Relaxed structures: Ti3CN2

The amount of P in Ti3CN2 was varied, by putting it in place of one N atom in cells of 24 and 12 atoms. In each cell the atoms and the lattice relaxed.

P substituting for N in Ti3CN2 (P-3m1), 12.5% P, relaxed in PBE (VASP):
{"group": "P3m1", "cell": {"a": 6.148, "c": 7.528}, "sites": [["C", "1b", "1/3", "2/3", 0.4913], ["C", "3d", 0.3335, 0.1668, 0.4987], ["N", "1c", "2/3", "1/3", 0.1739], ["N", "3d", 0.0003, 0.5001, 0.8378], ["N", "3d", 0.1678, 0.3355, 0.1646], ["P", "1a", 0, 0, 0.8342], ["Ti", "1a", 0, 0, 0.3351], ["Ti", "1b", "1/3", "2/3", 0.9986], ["Ti", "1c", "2/3", "1/3", 0.6656], ["Ti", "3d", 0.1754, 0.3507, 0.6524], ["Ti", "3d", 0.3536, 0.1768, 0.0133], ["Ti", "3d", 0.5009, 0.0018, 0.3336]]}

P substituting for N in Ti3CN2 (P-3m1), 25% P, relaxed in PBE (VASP):
12
Lattice="3.0801 0 0 -1.54 2.6674 0 0 0 15.6127" pbc="T T T"
N 1.54 0.889 1.099
Ti 0 1.778 2.351
C 0 0 3.607
Ti 1.54 0.889 4.722
P 0 1.778 6.535
Ti 0 0 8.299
N 1.54 0.889 9.381
Ti 0 1.778 10.651
C 0 0 11.88
Ti 1.54 0.889 13.057
N 0 1.778 14.344
Ti 0 0 15.555
